Relaxed structures: MoN

One point defect at a time was put into MoN: N vacancy; Mo vacancy (site 1 of 2); B interstitial. The perfect cell has 32 atoms. Its lattice was held, and the atoms relaxed.

A neutral B interstitial in MoN (P63/mmc), 32-atom cell, relaxed in r2SCAN:
{"group": "P3m1", "cell": {"a": 5.69, "c": 11.395}, "sites": [["B", "1a", 0, 0, 0.3794], ["Mo", "1c", "2/3", "1/3", 0.0026], ["Mo", "1c", "2/3", "1/3", 0.2519], ["Mo", "1c", "2/3", "1/3", 0.5051], ["Mo", "1c", "2/3", "1/3", 0.7562], ["Mo", "3d", 0.1578, 0.3156, 0.999], ["Mo", "3d", 0.1673, 0.3346, 0.7539], ["Mo", "3d", 0.1768, 0.3536, 0.5113], ["Mo", "3d", 0.1812, 0.3623, 0.2417], ["N", "1a", 0, 0, 0.6335], ["N", "1a", 0, 0, 0.8688], ["N", "1b", "1/3", "2/3", 0.108], ["N", "1b", "1/3", "2/3", 0.375], ["N", "3d", 0.0019, 0.5009, 0.8738], ["N", "3d", 0.3156, 0.1578, 0.3754], ["N", "3d", 0.3362, 0.1681, 0.1281], ["N", "3d", 0.5025, 0.0049, 0.6353]]}

A neutral B interstitial in MoN (P63/mmc), 32-atom cell, relaxed in PBEsol:
{"group": "P3m1", "cell": {"a": 5.662, "c": 11.305}, "sites": [["B", "1a", 0, 0, 0.3843], ["Mo", "1c", "2/3", "1/3", 0.0023], ["Mo", "1c", "2/3", "1/3", 0.2509], ["Mo", "1c", "2/3", "1/3", 0.5039], ["Mo", "1c", "2/3", "1/3", 0.7553], ["Mo", "3d", 0.1641, 0.3281, 0.9997], ["Mo", "3d", 0.167, 0.3341, 0.754], ["Mo", "3d", 0.1747, 0.3495, 0.2434], ["Mo", "3d", 0.1755, 0.3509, 0.5108], ["N", "1a", 0, 0, 0.6331], ["N", "1a", 0, 0, 0.8719], ["N", "1b", "1/3", "2/3", 0.118], ["N", "1b", "1/3", "2/3", 0.371], ["N", "3d", 0.0015, 0.5007, 0.8735], ["N", "3d", 0.3218, 0.1609, 0.3736], ["N", "3d", 0.3377, 0.1689, 0.1266], ["N", "3d", 0.5022, 0.0045, 0.6333]]}
